Relaxed structures: ZrS

In ZrS, a fraction x of the S atoms was replaced by Se. Every composition used one cell of 8 atoms with 4 of these sites, and the atoms and the lattice relaxed.

ZrS (I41md), relaxed in r2SCAN (VASP):
{"group": "I4_1md", "cell": {"a": 3.445, "c": 12.053}, "sites": [["S", "4a", 0, 0, 0.3334], ["Zr", "4a", 0, 0, 0.75]]}

ZrS (I41md), relaxed in optB88-vdW (VASP):
{"group": "I4_1md", "cell": {"a": 3.454, "c": 12.059}, "sites": [["S", "4a", 0, 0, 0.3333], ["Zr", "4a", 0, 0, 0.7501]]}

ZrS (I41md), relaxed in r2SCAN+SOC (our DFT code):
{"group": "I4_1md", "cell": {"a": 3.445, "c": 12.056}, "sites": [["S", "4a", 0, 0, 0.3334], ["Zr", "4a", 0, 0, 0.75]]}

Zr4SeS3 (C2), relaxed in PBEsol (GPAW):
{"group": "C2", "cell": {"a": 4.865, "b": 12.01, "c": 4.864, "beta": 90.39}, "sites": [["S", "2b", 0, 0.9176, 0.5], ["S", "4c", 0.248, 0.1669, 0.2484], ["Se", "2a", 0, 0.4149, 0], ["Zr", "2a", 0, 0.0023, 0], ["Zr", "2b", 0, 0.5027, 0.5], ["Zr", "4c", 0.2449, 0.7476, 0.255]]}

Zr2SeS (Pc), relaxed in PBEsol (GPAW):
{"group": "Pc", "cell": {"a": 4.921, "b": 4.92, "c": 6.534, "beta": 112.09}, "sites": [["S", "2a", 0.9197, 0.1265, 0.8355], ["Se", "2a", 0.4127, 0.377, 0.3308], ["Zr", "2a", 0.5062, 0.1205, 0.0007], ["Zr", "2a", 0.9947, 0.3692, 0.4994]]}

Zr2SeS (Pc), relaxed in optB88-vdW (VASP):
{"group": "Pc", "cell": {"a": 4.999, "b": 4.998, "c": 6.629, "beta": 112.12}, "sites": [["S", "2a", 0.9197, 0.1263, 0.8356], ["Se", "2a", 0.4127, 0.3769, 0.331], ["Zr", "2a", 0.5062, 0.1206, 0.0006], ["Zr", "2a", 0.9945, 0.3692, 0.4992]]}

Zr2SeS (Pc), relaxed in r2SCAN+SOC (our DFT code):
{"group": "Pc", "cell": {"a": 4.982, "b": 4.981, "c": 6.622, "beta": 112.07}, "sites": [["S", "2a", 0.9192, 0.126, 0.8352], ["Se", "2a", 0.4131, 0.3766, 0.3311], ["Zr", "2a", 0.5058, 0.1209, 0.0007], ["Zr", "2a", 0.9951, 0.3696, 0.4995]]}

Zr4Se3S (C2), relaxed in PBEsol (GPAW):
{"group": "C2", "cell": {"a": 4.97, "b": 12.216, "c": 4.97, "beta": 90.28}, "sites": [["S", "2b", 0, 0.0822, 0.5], ["Se", "2a", 0, 0.5842, 0], ["Se", "4c", 0.2473, 0.8336, 0.7521], ["Zr", "2a", 0, 0.0029, 0], ["Zr", "2b", 0, 0.502, 0.5], ["Zr", "4c", 0.2445, 0.2476, 0.7449]]}

ZrSe (I41md), relaxed in r2SCAN (VASP):
{"group": "I4_1md", "cell": {"a": 3.593, "c": 12.486}, "sites": [["Se", "4a", 0, 0, 0.3333], ["Zr", "4a", 0, 0, 0.7501]]}

ZrSe (I41md), relaxed in PBEsol (GPAW):
{"group": "I4_1md", "cell": {"a": 3.55, "c": 12.313}, "sites": [["Se", "4a", 0, 0, 0.3332], ["Zr", "4a", 0, 0, 0.7502]]}

ZrSe (I41md), relaxed in r2SCAN+SOC (our DFT code):
{"group": "I4_1md", "cell": {"a": 3.593, "c": 12.486}, "sites": [["Se", "4a", 0, 0, 0.3333], ["Zr", "4a", 0, 0, 0.7501]]}
